Relaxed structures: W2Mo2Se3Te5

The amount of Sb in W2Mo2Se3Te5 was varied, by putting it in place of one Te atom (site 3 of 5) in cells of 24 and 12 atoms. In each cell the atoms and the lattice relaxed.

W2Mo2Se3Te5 (Pm), relaxed in r2SCAN+D3(BJ):
{"group": "Pm", "cell": {"a": 6.14, "b": 3.42, "c": 13.726, "beta": 91.32}, "sites": [["Mo", "1a", 0.0366, 0, 0.9996], ["Mo", "1b", 0.9568, 0.5, 0.4687], ["Se", "1a", 0.848, 0, 0.3411], ["Se", "1b", 0.3505, 0.5, 0.3849], ["Se", "1b", 0.8035, 0.5, 0.0978], ["Te", "1a", 0.2089, 0, 0.5889], ["Te", "1a", 0.3126, 0, 0.1575], ["Te", "1a", 0.6432, 0, 0.8934], ["Te", "1b", 0.1374, 0.5, 0.856], ["Te", "1b", 0.7021, 0.5, 0.6266], ["W", "1a", 0.5911, 0, 0.4822], ["W", "1b", 0.4093, 0.5, 0.0129]]}

W2Mo2Se3Te5 (Pm), relaxed in PBE+D3(BJ):
{"group": "Pm", "cell": {"a": 6.126, "b": 3.396, "c": 13.262, "beta": 91.53}, "sites": [["Mo", "1a", 0.0345, 0, 0.9989], ["Mo", "1b", 0.9596, 0.5, 0.4683], ["Se", "1a", 0.8466, 0, 0.3351], ["Se", "1b", 0.3486, 0.5, 0.3825], ["Se", "1b", 0.802, 0.5, 0.1011], ["Te", "1a", 0.2122, 0, 0.5933], ["Te", "1a", 0.3102, 0, 0.1635], ["Te", "1a", 0.6415, 0, 0.8887], ["Te", "1b", 0.1363, 0.5, 0.8489], ["Te", "1b", 0.707, 0.5, 0.6334], ["W", "1a", 0.5929, 0, 0.4827], ["W", "1b", 0.4086, 0.5, 0.013]]}

Sb substituting for Te (site 3 of 5) in W2Mo2Se3Te5 (Pm), 10% Sb, relaxed in r2SCAN+D3(BJ):
24
Lattice="0 -6.8116 0 6.1612 -3.4058 0.0415 0.1081 3.4058 13.5657" pbc="T T T"
Te 3.984 -6.812 1.451
Te 3.995 -3.406 1.455
Te 0.895 -5.108 1.958
Te 0.895 -1.704 1.958
Te 4.344 -5.108 5.097
Te 4.344 -1.704 5.097
Te 1.315 -3.406 5.612
Te 1.312 0 5.604
W 3.689 -6.812 7.077
W 3.689 -3.406 7.081
Mo 5.938 -5.106 7.281
Mo 5.938 -1.705 7.281
Se 2.222 -5.12 8.402
Se 2.222 -1.691 8.402
Se 5.289 -6.812 9.026
Se 5.297 -3.406 9.029
Sb 1.996 0 11.333
Te 2.01 -3.406 11.39
Se 5.048 -5.107 12.257
Se 5.048 -1.705 12.257
W 2.649 -1.693 13.373
W 2.649 1.693 13.373
Mo 0.352 -3.406 13.542
Mo 0.347 0 13.54

Sb substituting for Te (site 3 of 5) in W2Mo2Se3Te5 (Pm), 10% Sb, relaxed in PBE+D3(BJ):
24
Lattice="0 -6.7541 0 6.1451 -3.377 0.049 0.1271 3.377 13.1656" pbc="T T T"
Te 3.963 -6.754 1.481
Te 3.973 -3.377 1.485
Te 0.886 -5.065 2.002
Te 0.886 -1.689 2.002
Te 4.375 -5.065 4.856
Te 4.375 -1.69 4.856
Te 1.345 -3.377 5.386
Te 1.341 0 5.377
W 3.707 -6.754 6.852
W 3.708 -3.377 6.859
Mo 5.956 -5.063 7.067
Mo 5.956 -1.692 7.067
Se 2.223 -5.08 8.178
Se 2.223 -1.674 8.178
Se 5.288 -6.754 8.828
Se 5.3 -3.377 8.833
Sb 1.983 0 10.935
Te 1.994 -3.377 10.998
Se 5.034 -5.063 11.867
Se 5.034 -1.691 11.867
W 2.647 -1.68 12.994
W 2.647 1.68 12.994
Mo 0.35 -3.377 13.165
Mo 0.348 0 13.166

Sb substituting for Te (site 3 of 5) in W2Mo2Se3Te5 (Pm), 20% Sb, relaxed in r2SCAN+D3(BJ):
12
Lattice="0 -3.3878 0 -6.1653 0 -0.0902 -0.2093 0 -13.5538" pbc="T T T"
Te -2.384 0 -12.164
Te -5.465 -1.694 -11.675
Te -1.974 -1.694 -8.514
Te -5.007 0 -8.022
W -2.644 0 -6.533
Mo -0.396 -1.694 -6.316
Se -4.128 -1.694 -5.212
Se -1.058 0 -4.572
Sb -4.252 0 -2.323
Se -1.197 -1.694 -1.355
W -3.602 -1.694 -0.277
Mo -5.911 0 -0.12

Sb substituting for Te (site 3 of 5) in W2Mo2Se3Te5 (Pm), 20% Sb, relaxed in PBE+D3(BJ):
12
Lattice="0 -3.3521 0 -6.1519 0 -0.0876 -0.2086 0 -13.1679" pbc="T T T"
Te -2.411 0 -11.745
Te -5.475 -1.676 -11.237
Te -1.912 -1.676 -8.371
Te -4.946 0 -7.862
W -2.596 0 -6.37
Mo -0.347 -1.676 -6.147
Se -4.095 -1.676 -5.043
Se -1.024 0 -4.383
Sb -4.306 0 -2.317
Se -1.242 -1.676 -1.354
W -3.637 -1.676 -0.253
Mo -5.946 0 -0.089
